Orthorhombic Ca2PdPtN2 from first principles

This crystal was derived from Ca2IrPtN2 (Pmmm) by replacing Ir by Pd.

r2SCAN: meta-GGA DFT (our DFT code), gave the structure
PBEsol: plane-wave DFT (our DFT code), relaxed for itself

Computing times, on virtual CPUs of a shared AMD EPYC server
Method | k-points | One run
r2SCAN (our DFT code) | 10×10×5 | 51 s on 1 CPU
PBEsol (our DFT code) | 10×10×5 | 33 s on 1 CPU
revTPSS (VASP) | 10×10×5 | not given
mBEEF (VASP) | 10×10×5 | not given
HSE06 (our DFT code) | 8×8×4 | 92 s on 2 CPUs
One run is the wall time to compute the 6-atom cell from scratch, at fixed geometry with those k-points, plus any analysis of its bands, orbitals and charges, which differs between methods.

The plasma energy is the unscreened one, from the bands' slopes on the Fermi surface, which was sampled on a fine grid of its own, and not on the k-mesh. It is not the plasmon's energy, which is shifted by transitions between bands. Among metals that have been measured, Drude fits to optical data mostly come within 10% of such values for simple and noble metals. They are up to about 40% lower for transition metals and their compounds, and lower still for strongly correlated ones. The mean over directions is a root mean square. Spin-orbit coupling can matter with Pt: in tests on metals with 5d elements, it lowered the plasma energy by 5% typically and 17% at most. The resistivity is only the part that phonons cause in a perfect, ordered crystal, by the Boltzmann equation with harmonic phonons and no thermal expansion. In tests, half of 74 compounds measured 1.1 to 2 times r2SCAN's value, or 1.2 to 2.1 times PBEsol's, in part from their defects. A quarter measured more, carbides often several times as much, and a few about a third less than was computed. Spin-orbit coupling is left out, and can matter with Pt: in tests with Ta, W, Re, Ir and Pt, leaving it out put the resistivity 4 to 36% low. The mean over directions is the inverse of the mean conductivity, and is near a polycrystal's value.

The crystal is orthorhombic (Pmmm). Its primitive cell in POSCAR format:
Ca2PdPtN2
1.0
3.8538 0 0
0 3.7501 0
0 0 6.9511
N Ca Pd Pt
2 2 1 1
Direct
0.5 0 0
0 0.5 0.5
0 0 0.2548
0 0 0.7452
0.5 0.5 0.5
0.5 0.5 0

Property | Method and value
Formation energy (eV/atom) | r2SCAN gives −0.746, PBEsol gives −0.706
Volume per atom (Å³) | r2SCAN gives 16.74, PBEsol gives 16.35
Resistivity from phonons at 300 K (mean over directions), in μΩ cm | r2SCAN gives 5.50, PBEsol gives 5.61
Drude plasma energy (mean over directions), in eV | r2SCAN gives 4.63, PBEsol gives 4.57

It has no band gap in r2SCAN, and the states at the Fermi level are mainly N p and Pd d. It has none in HSE06 either. Local-orbital LDA in the program SIESTA disagrees on the formation energy, giving −1.029 eV/atom.

At 0 K, r2SCAN finds no imaginary vibration in a supercell of 192 atoms.